Relaxed structures: SiGe

The crystal structure of SiGe was changed from I-4m2 to zinc blende, NiAs type or wurtzite. The composition was held, and the atoms and the lattice relaxed within each structure's symmetry.

SiGe (I-4m2), relaxed in PBEsol (VASP):
{"group": "I-4m2", "cell": {"a": 3.926, "c": 16.591}, "sites": [["Ge", "2c", 0, 0.5, 0.25], ["Ge", "4e", 0, 0, 0.1633], ["Si", "2b", 0, 0, 0.5], ["Si", "4f", 0, 0.5, 0.5801]]}
